Sr2PdAu3Ge4 (Ibam)

Sr2PdAu3Ge4 was modelled from SrPd2Ge2 (I4/mmm) by replacing 75% of the Pd by Au in an ordered pattern, then rearranging the Au and Pd atoms into a pattern of space group Ibam.

r2SCAN: meta-GGA DFT (VASP), gave the structure
PBEsol: plane-wave DFT (VASP), relaxed for itself
PET-OMat-S: machine-learned potential, relaxed for itself

Computing times, on virtual CPUs of a shared Intel Xeon server
Method | k-points | One run
r2SCAN (VASP) | 5×5×5 | not given
r2SCAN (GPAW) | 5×5×5 | 15 min on 8 CPUs
PBEsol (VASP) | 5×5×5 | not given
PET-OMat-S | n/a | under 1 s on 1 CPU
One run is the wall time to compute the 20-atom cell from scratch, at fixed geometry with those k-points, plus any analysis of its bands, orbitals and charges, which differs between methods.

The density of states is a broadened average over interpolated bands, and can be 20% or more from the value at the Fermi level itself. The k-mesh alone can make changes of about 3% in the density of states, so its trend here is hardly resolved.

data_Sr2PdAu3Ge4
_symmetry_space_group_name_H-M 'Ibam'
_symmetry_Int_Tables_number 72
_cell_length_a 6.362
_cell_length_b 12.829
_cell_length_c 10.309
_cell_angle_alpha 90
_cell_angle_beta 90
_cell_angle_gamma 90
loop_
_atom_site_label
_atom_site_fract_x
_atom_site_fract_y
_atom_site_fract_z
Ge1 0.245 0.3786 0.1231
Sr1 0.247 0.1267 0
Au1 0 0.2534 0.25
Au2 0 0 0.25
Pd1 0 0.5 0.25

Formation energy (eV/atom): r2SCAN gives −0.576, PBEsol gives −0.579, PET-OMat-S gives −0.549
Volume per atom (Å³): r2SCAN gives 21.03, PBEsol gives 20.56, PET-OMat-S gives 21.71
Bulk modulus (GPa): PET-OMat-S gives 67
Density of states within 0.4 eV of E_F (states/eV per atom): r2SCAN gives 0.37, PBEsol gives 0.39

It has no band gap in r2SCAN.

At 0 K, PET-OMat-S finds no imaginary vibration in a supercell of 40 atoms. In r2SCAN another ordering, of space group Ibam, lies 2 meV/atom lower.